Relaxed structures: Nb2W3

In Nb2W3, every W atom was replaced by Mo or Ta. Each began in the structure of Nb2W3, and the atoms and the lattice relaxed within its symmetry.

Nb2W3 (I4/mmm), relaxed in optB88-vdW (CP2K):
{"group": "I4/mmm", "cell": {"a": 3.22, "c": 16.252}, "sites": [["Nb", "4e", 0, 0, 0.3025], ["W", "2b", 0, 0, 0.5], ["W", "4e", 0, 0, 0.097]]}

Nb2Mo3 (I4/mmm), relaxed in PBEsol (VASP):
{"group": "I4/mmm", "cell": {"a": 3.172, "c": 16.004}, "sites": [["Mo", "2b", 0, 0, 0.5], ["Mo", "4e", 0, 0, 0.097], ["Nb", "4e", 0, 0, 0.3032]]}

Nb2Mo3 (I4/mmm), relaxed in optB88-vdW (CP2K):
{"group": "I4/mmm", "cell": {"a": 3.216, "c": 16.221}, "sites": [["Mo", "2b", 0, 0, 0.5], ["Mo", "4e", 0, 0, 0.0968], ["Nb", "4e", 0, 0, 0.3034]]}

Nb2Ta3 (I4/mmm), relaxed in PBEsol (VASP):
{"group": "I4/mmm", "cell": {"a": 3.277, "c": 16.384}, "sites": [["Nb", "4e", 0, 0, 0.2993], ["Ta", "2b", 0, 0, 0.5], ["Ta", "4e", 0, 0, 0.1006]]}

Nb2Ta3 (I4/mmm), relaxed in optB88-vdW (CP2K):
{"group": "I4/mmm", "cell": {"a": 3.312, "c": 16.595}, "sites": [["Nb", "4e", 0, 0, 0.2997], ["Ta", "2b", 0, 0, 0.5], ["Ta", "4e", 0, 0, 0.1001]]}

Nb2Ta3 (I4/mmm), held on the lattice of Nb2W3, relaxed in r2SCAN (VASP):
{"group": "I4/mmm", "cell": {"a": 3.207, "c": 16.172}, "sites": [["Nb", "4e", 0, 0, 0.2991], ["Ta", "2b", 0, 0, 0.5], ["Ta", "4e", 0, 0, 0.1009]]}

Nb2Ta3 (I4/mmm), held on the lattice of Nb2W3, relaxed in PBEsol (VASP):
{"group": "I4/mmm", "cell": {"a": 3.186, "c": 16.061}, "sites": [["Nb", "4e", 0, 0, 0.2991], ["Ta", "2b", 0, 0, 0.5], ["Ta", "4e", 0, 0, 0.1009]]}

Nb2Ta3 (I4/mmm), held on the lattice of Nb2W3, relaxed in optB88-vdW (CP2K):
{"group": "I4/mmm", "cell": {"a": 3.219, "c": 16.253}, "sites": [["Nb", "4e", 0, 0, 0.2995], ["Ta", "2b", 0, 0, 0.5], ["Ta", "4e", 0, 0, 0.1004]]}
